Relaxed structures: BaSrTiSnO6

Films of BaSrTiSnO6 with (100) faces were cut to different thicknesses. Each has the bulk's composition, and bare surfaces. Indices refer to the conventional cell of the ordered crystal (I-4). On the cubic axes of the simpler crystal in which Sn and Ti, and Ba and Sr, aren't told apart, (100) is of the type {110}. The in-plane lattice was held at the bulk's, and all atoms relaxed.

The (100) surface of BaSrTiSnO6 (I-4), 5.7 Å film, relaxed in PBEsol (VASP):
20
Lattice="5.665 0 0 0 8.0554 0 0 0 18.4876" pbc="T T F"
O 1.643 7.965 6.841
O 4.404 4.161 6.862
Ba 0.135 2.017 7.286
Sr 0.191 6.042 7.548
Ti 2.727 8.019 8.217
O 2.865 1.968 8.28
Sn 3.083 4.043 8.289
O 4.678 8.016 8.292
O 2.811 6.089 8.419
O 1.075 4.04 8.625
O 1.758 0.012 9.863
O 0.021 2.062 10.069
Sn 5.415 0.016 10.199
O 3.819 3.988 10.196
O 5.632 5.996 10.208
Ti 0.106 3.991 10.27
Sr 2.642 2.014 10.94
Ba 2.697 6.044 11.202
O 4.094 0.133 11.625
O 1.19 3.937 11.647

The (100) surface of BaSrTiSnO6 (I-4), 8.5 Å film, relaxed in PBEsol (VASP):
30
Lattice="5.665 0 0 0 8.0554 0 0 0 21.3204" pbc="T T F"
O 4.491 4.125 6.681
O 1.216 7.944 6.851
Ba 5.621 2.015 7.636
O 2.821 1.946 7.817
Sr 5.588 6.04 7.813
Sn 2.961 4.039 7.884
O 2.884 6.123 7.91
Ti 2.584 8.048 7.942
O 1.176 4.065 8.921
O 4.489 8.041 8.946
O 1.697 0.075 9.541
O 4.081 3.948 9.589
Sn 0 0.007 10.66
Sr 2.832 2.018 10.66
O 0 2.084 10.66
Ti 0 3.992 10.66
O 0 5.964 10.66
Ba 2.832 6.027 10.66
O 1.584 3.948 11.731
O 3.968 0.075 11.78
O 4.489 4.065 12.4
O 1.176 8.041 12.374
Sn 2.704 4.039 13.436
O 2.781 6.123 13.411
Ti 3.081 8.048 13.379
O 2.844 1.946 13.503
Sr 0.077 6.04 13.507
Ba 0.044 2.015 13.684
O 4.449 7.944 14.47
O 1.174 4.125 14.64

The (100) surface of BaSrTiSnO6 (I-4), 11.3 Å film, relaxed in PBEsol (VASP):
40
Lattice="5.665 0 0 0 8.0554 0 0 0 24.1533" pbc="T T F"
O 4.502 4.128 6.662
O 1.19 7.938 6.863
Ba 5.624 2.027 7.646
O 2.816 1.942 7.809
Sr 5.586 6.034 7.824
Sn 2.979 4.041 7.873
O 2.899 6.129 7.914
Ti 2.562 8.048 7.949
O 1.226 4.066 8.937
O 4.453 0.001 8.963
O 1.674 0.069 9.549
O 4.133 3.935 9.553
Sn 5.612 0.003 10.647
O 0.024 5.978 10.628
Sr 2.826 2.022 10.66
O 0.052 2.073 10.664
Ti 0.022 4.01 10.669
Ba 2.838 6.023 10.682
O 1.611 3.963 11.832
O 3.982 0.067 11.919
O 4.515 4.094 12.234
O 1.222 7.991 12.321
O 2.809 1.951 13.525
Ba 5.66 1.995 13.472
Sn 2.886 4.031 13.507
Sr 0.006 6.05 13.493
O 2.78 6.101 13.489
Ti 2.811 8.037 13.484
O 1.158 4.097 14.604
O 4.365 7.963 14.601
O 1.606 0.039 15.216
O 4.044 4.029 15.191
O 5.598 2.102 16.239
Ti 0.271 4.02 16.204
Sn 5.519 0.013 16.281
Sr 2.912 2.006 16.33
O 0.016 5.97 16.344
Ba 2.874 6.054 16.507
O 1.642 3.91 17.29
O 3.995 0.101 17.491
